Relaxed structures: CdSn5O6

In CdSn5O6, every O atom was replaced by S or Se. Each began in the structure of CdSn5O6, and the atoms and the lattice relaxed within its symmetry.

CdSn5O6 (Cmm2), unstable to distortion according to a learned potential, relaxed in rev-vdW-DF2 (VASP):
{"group": "Cmm2", "cell": {"a": 5.434, "b": 16.152, "c": 4.744}, "sites": [["Cd", "2a", 0, 0, 0.7339], ["O", "4c", 0.25, 0.25, 0.0332], ["O", "8f", 0.243, 0.4146, 0.9886], ["Sn", "2b", 0, 0.5, 0.2187], ["Sn", "4e", 0, 0.159, 0.2463], ["Sn", "4e", 0, 0.3293, 0.767]]}

CdSn5O6 (Cmm2), unstable to distortion according to a learned potential, relaxed in LDA (CP2K):
{"group": "Cmm2", "cell": {"a": 5.332, "b": 15.849, "c": 4.624}, "sites": [["Cd", "2a", 0, 0, 0.7239], ["O", "4c", 0.25, 0.25, 0.0303], ["O", "8f", 0.2431, 0.4147, 0.9909], ["Sn", "2b", 0, 0.5, 0.2226], ["Sn", "4e", 0, 0.159, 0.2492], ["Sn", "4e", 0, 0.3302, 0.7654]]}

CdSn5S6 (Cmm2), unstable to distortion according to a learned potential, relaxed in rev-vdW-DF2 (VASP):
{"group": "Cmm2", "cell": {"a": 7.083, "b": 21.264, "c": 3.973}, "sites": [["Cd", "2a", 0, 0, 0.8412], ["S", "4c", 0.25, 0.25, 0.0944], ["S", "8f", 0.2445, 0.4153, 0.924], ["Sn", "2b", 0, 0.5, 0.2481], ["Sn", "4e", 0, 0.15, 0.2996], ["Sn", "4e", 0, 0.3145, 0.7132]]}

CdSn5S6 (Cmm2), unstable to distortion according to a learned potential, relaxed in LDA (CP2K):
{"group": "Cmm2", "cell": {"a": 7.073, "b": 20.842, "c": 3.776}, "sites": [["Cd", "2a", 0, 0, 0.7957], ["S", "4c", 0.25, 0.25, 0.2478], ["S", "8f", 0.2436, 0.4144, 0.8432], ["Sn", "2b", 0, 0.5, 0.1763], ["Sn", "4e", 0, 0.1431, 0.2978], ["Sn", "4e", 0, 0.3076, 0.7821]]}

CdSn5Se6 (Cmm2), unstable to distortion according to a learned potential, relaxed in rev-vdW-DF2 (VASP):
{"group": "Cmm2", "cell": {"a": 7.507, "b": 22.019, "c": 3.993}, "sites": [["Cd", "2a", 0, 0, 0.7959], ["Se", "4c", 0.25, 0.25, 0.2869], ["Se", "8f", 0.2418, 0.4143, 0.8206], ["Sn", "2b", 0, 0.5, 0.1723], ["Sn", "4e", 0, 0.1414, 0.2951], ["Sn", "4e", 0, 0.3058, 0.7928]]}

CdSn5Se6 (Cmm2), unstable to distortion according to a learned potential, relaxed in LDA (CP2K):
{"group": "Cmm2", "cell": {"a": 7.367, "b": 21.525, "c": 3.9}, "sites": [["Cd", "2a", 0, 0, 0.7879], ["Se", "4c", 0.25, 0.25, 0.2932], ["Se", "8f", 0.241, 0.4138, 0.8182], ["Sn", "2b", 0, 0.5, 0.1767], ["Sn", "4e", 0, 0.1414, 0.2921], ["Sn", "4e", 0, 0.3059, 0.7959]]}
